Computed properties of TiTa2Ru (I4/mmm)

The starting structure is a calculated one from the Alexandria database (agm005786157).

We optimised the atoms and lattice with plane-wave r2SCAN, keeping the symmetry. For comparison we relaxed it with PBEsol.

Computing times, on virtual CPUs of a shared AMD EPYC server
Method | k-points | One run
r2SCAN | 9×9×9 | 63 s on 1 CPU
PBEsol | 9×9×9 | 37 s on 1 CPU
r2SCAN+SOC | 9×9×9 | 96 s on 2 CPUs
HSE06 | 7×7×7 | 29 s on 8 CPUs
One run is the wall time to compute the 8-atom cell from scratch, at fixed geometry with those k-points, plus any analysis of its bands, orbitals and charges, which differs between methods.

The resistivity is only the part that phonons cause in a perfect, ordered crystal, by the Boltzmann equation with harmonic phonons and no thermal expansion. In tests, half of 74 compounds measured 1.1 to 2 times r2SCAN's value, or 1.2 to 2.1 times PBEsol's, in part from their defects. A quarter measured more, carbides often several times as much, and a few about a third less than was computed. Spin-orbit coupling is left out, and can matter with Ta: in tests with Ta, W, Re, Ir and Pt, leaving it out put the resistivity 4 to 36% low. The mean over directions is the inverse of the mean conductivity, and is near a polycrystal's value.

Property | r2SCAN | PBEsol
Formation energy (eV/atom) | −0.367 | −0.323
Volume per atom (Å³) | 16.37 | 16.03
Resistivity from phonons at 300 K (mean over directions), in μΩ cm | 17.6 | 15.0
Bulk modulus (GPa) | n/a | 214

It has no band gap in r2SCAN, and the states at the Fermi level are mainly Ta d and Ti d. It has none in HSE06 either.

At 0 K, r2SCAN finds no imaginary vibration in a supercell of 216 atoms.

The crystal is tetragonal (I4/mmm). Its primitive cell in fractional coordinates:
a, b, c = 4.438, 4.438, 7.354 Å; α, β, γ = 107.56°, 72.44°, 90°
Ti 0.1342 0.8658 0.7317
Ti 0.8658 0.1342 0.2683
Ru 0.75 0.75 0.5
Ru 0.25 0.25 0.5
Ta 0.5 0 0
Ta 0 0.5 0
Ta 0.3684 0.6316 0.2633
Ta 0.6316 0.3684 0.7367